Relaxed structures: La6RhZn2

One point defect at a time was put into La6RhZn2: Zn interstitial; Rh interstitial. The perfect cell has 27 atoms. Its lattice was held, and the atoms relaxed.

La6RhZn2 (P-62m), relaxed in r2SCAN+SOC:
{"group": "P-62m", "cell": {"a": 8.809, "c": 3.901}, "sites": [["La", "3f", 0, 0.4098, 0], ["La", "3g", 0, 0.7563, 0.5], ["Rh", "1a", 0, 0, 0], ["Zn", "2d", "1/3", "2/3", 0.5]]}

A neutral Zn interstitial in La6RhZn2 (P-62m), 27-atom cell, relaxed in r2SCAN:
{"group": "P-6", "cell": {"a": 8.818, "c": 11.669}, "sites": [["La", "3j", 0.2718, 0.2474, 0], ["La", "3k", 0.4083, 0.0123, 0.5], ["La", "6l", 0.0357, 0.424, 0.1846], ["La", "6l", 0.2476, 0.2328, 0.3283], ["Rh", "1b", 0, 0, 0.5], ["Rh", "2g", 0, 0, 0.154], ["Zn", "1c", "1/3", "2/3", 0], ["Zn", "2h", "1/3", "2/3", 0.3765], ["Zn", "2i", "2/3", "1/3", 0.1038], ["Zn", "2i", "2/3", "1/3", 0.3222]]}

A neutral Zn interstitial in La6RhZn2 (P-62m), 27-atom cell, relaxed in PBEsol:
{"group": "P-6", "cell": {"a": 8.693, "c": 11.253}, "sites": [["La", "3j", 0.2716, 0.2466, 0], ["La", "3k", 0.4073, 0.0098, 0.5], ["La", "6l", 0.0343, 0.419, 0.1809], ["La", "6l", 0.2546, 0.2413, 0.3312], ["Rh", "1b", 0, 0, 0.5], ["Rh", "2g", 0, 0, 0.1582], ["Zn", "1c", "1/3", "2/3", 0], ["Zn", "2h", "1/3", "2/3", 0.3708], ["Zn", "2i", "2/3", "1/3", 0.1064], ["Zn", "2i", "2/3", "1/3", 0.3291]]}

A neutral Zn interstitial in La6RhZn2 (P-62m), 27-atom cell, relaxed in r2SCAN+SOC:
{"group": "P-6", "cell": {"a": 8.809, "c": 11.702}, "sites": [["La", "3j", 0.2716, 0.247, 0], ["La", "3k", 0.4088, 0.0125, 0.5], ["La", "6l", 0.036, 0.4239, 0.1841], ["La", "6l", 0.2476, 0.2332, 0.3286], ["Rh", "1b", 0, 0, 0.5], ["Rh", "2g", 0, 0, 0.1543], ["Zn", "1c", "1/3", "2/3", 0], ["Zn", "2h", "1/3", "2/3", 0.3763], ["Zn", "2i", "2/3", "1/3", 0.1036], ["Zn", "2i", "2/3", "1/3", 0.3215]]}

A neutral Rh interstitial in La6RhZn2 (P-62m), 27-atom cell, relaxed in r2SCAN:
28
Lattice="8.8184 0 0 -4.4092 7.6369 0 0 0 11.669" pbc="T T T"
Rh 0 0 0.103
Rh 0 5.091 0.84
La 0.922 2.115 1.94
Zn 4.409 2.546 1.866
La -3.039 5.781 1.94
La 2.117 7.378 1.94
Zn 0 5.091 3.312
Rh 0 0 3.734
La 3.571 0.29 4.03
La 6.782 2.948 4.03
La 2.874 4.399 4.03
La 0.953 1.929 5.749
La -3.215 5.847 5.749
La 2.262 7.498 5.749
Zn 0 5.091 5.808
Zn 4.409 2.546 6.224
Rh 0 0 7.752
La -1.732 3.109 7.792
La 2.583 4.582 7.792
La -0.851 7.583 7.792
Zn 4.409 2.546 9.41
La 1.007 1.857 9.709
La -3.305 5.836 9.709
La 2.297 7.581 9.709
Zn 0 5.091 9.869
La 3.616 0.111 11.523
La 6.914 3.076 11.523
La 2.698 4.45 11.523

A neutral Rh interstitial in La6RhZn2 (P-62m), 27-atom cell, relaxed in PBEsol:
28
Lattice="8.6933 0 0 -4.3466 7.5286 0 0 0 11.2531" pbc="T T T"
Rh 0 0 0.074
Rh 0 5.019 0.799
Zn 4.347 2.51 1.763
La 0.93 2.084 1.869
La -3.007 5.681 1.869
La 2.077 7.292 1.869
Zn 0 5.019 3.257
Rh 0 0 3.636
La 3.492 0.275 3.845
La 6.709 2.886 3.845
La 2.839 4.367 3.845
La 0.977 1.941 5.571
La -3.155 5.712 5.571
La 2.177 7.405 5.571
Zn 0 5.019 5.724
Zn 4.347 2.51 5.941
Rh 0 0 7.478
La -1.73 3.028 7.508
La 2.589 4.516 7.508
La -0.859 7.513 7.508
Zn 4.347 2.51 9.128
La 1.038 1.885 9.359
Zn 0 5.019 9.425
La -3.233 5.688 9.359
La 2.195 7.485 9.359
La 3.526 0.097 11.122
La 6.846 3.005 11.122
La 2.668 4.426 11.122

A neutral Rh interstitial in La6RhZn2 (P-62m), 27-atom cell, relaxed in r2SCAN+SOC:
28
Lattice="8.8092 0 0 -4.4046 7.629 0 0 0 11.7018" pbc="T T T"
Rh 0 0 0.104
Rh 0 5.086 0.836
La 0.924 2.113 1.946
Zn 4.405 2.543 1.881
La -3.037 5.773 1.946
La 2.113 7.373 1.946
Zn 0 5.086 3.308
Rh 0 0 3.742
La 3.57 0.289 4.049
La 6.774 2.948 4.049
La 2.87 4.393 4.049
La 0.955 1.919 5.764
Zn 0 5.086 5.806
La -3.22 5.843 5.764
La 2.265 7.496 5.764
Zn 4.405 2.543 6.252
Rh 0 0 7.779
La -1.727 3.109 7.806
La 2.576 4.579 7.806
La -0.849 7.57 7.806
Zn 4.405 2.543 9.422
La 1.01 1.856 9.739
La -3.302 5.826 9.739
La 2.292 7.576 9.739
Zn 0 5.086 9.903
La 3.61 0.118 11.56
La 6.902 3.067 11.56
La 2.702 4.444 11.56
